Computed properties of MgSn5Se6 (C2/m)

This crystal was modelled from MgSn5Te6 (C2/m) by replacing Te by Se.

We optimised the atoms and lattice with plane-wave HSE06 in VASP, keeping the symmetry. We then ran r2SCAN+rVV10 (VASP) on the result. For comparison we relaxed it with r2SCAN (VASP) and the machine-learned potential MACE-MPA-0.

Computing times, on virtual CPUs of a shared Intel Xeon server
Method | k-points | One run
HSE06 (VASP) | 3×3×3 | 10 min on 16 CPUs
r2SCAN (VASP) | 4×4×4 | 3.8 min on 4 CPUs
r2SCAN+rVV10 (VASP) | 4×4×4 | 7.1 min on 2 CPUs
MACE-MPA-0 | n/a | under 1 s on 1 CPU
One run is the wall time to compute the 12-atom cell from scratch, at fixed geometry with those k-points, plus any analysis of its bands, orbitals and charges, which differs between methods. Semilocal runs correct the energies, forces and stresses of HSE06 (VASP) for a coarse k-mesh, and a single run's time leaves them out.

The HSE06 k-mesh is coarse, which can put its gap about 0.05 eV off.

The crystal is monoclinic (C2/m). Its primitive cell in POSCAR format:
MgSn5Se6
1.0
3.6554 -6.2855 0.0054
3.6554 6.2855 0.0054
-2.4323 0 6.8958
Mg Sn Se
1 5 6
Direct
0 0 0
0.5 0.5 0.5
0.6733 0.3267 0
0.3267 0.6733 0
0.8402 0.1598 0.5
0.1598 0.8402 0.5
0.2344 0.2344 0.7496
0.7656 0.7656 0.2504
0.0774 0.3888 0.2327
0.9226 0.6112 0.7673
0.6112 0.9226 0.7673
0.3888 0.0774 0.2327

Mg has 6 Se at 2.78 to 2.89 Å; Sn has 6 Se at 2.87 to 3.24 Å.

At 0 K, MACE-MPA-0 finds no imaginary vibration at the zone centre.

Band gap (eV): HSE06 gives 0.47, r2SCAN gives 0.34, r2SCAN+rVV10 gives 0.30
Formation energy (eV/atom): HSE06 gives −0.541, r2SCAN gives −0.559, MACE-MPA-0 gives −0.547
Volume per atom (Å³): HSE06 gives 26.42, r2SCAN gives 26.51, MACE-MPA-0 gives 26.82
Bulk modulus (GPa): MACE-MPA-0 gives 44
Harmonic-mean electron mass (m_e): r2SCAN gives 0.190

PBEsol in the program VASP disagrees on the band gap, giving 0.00 eV.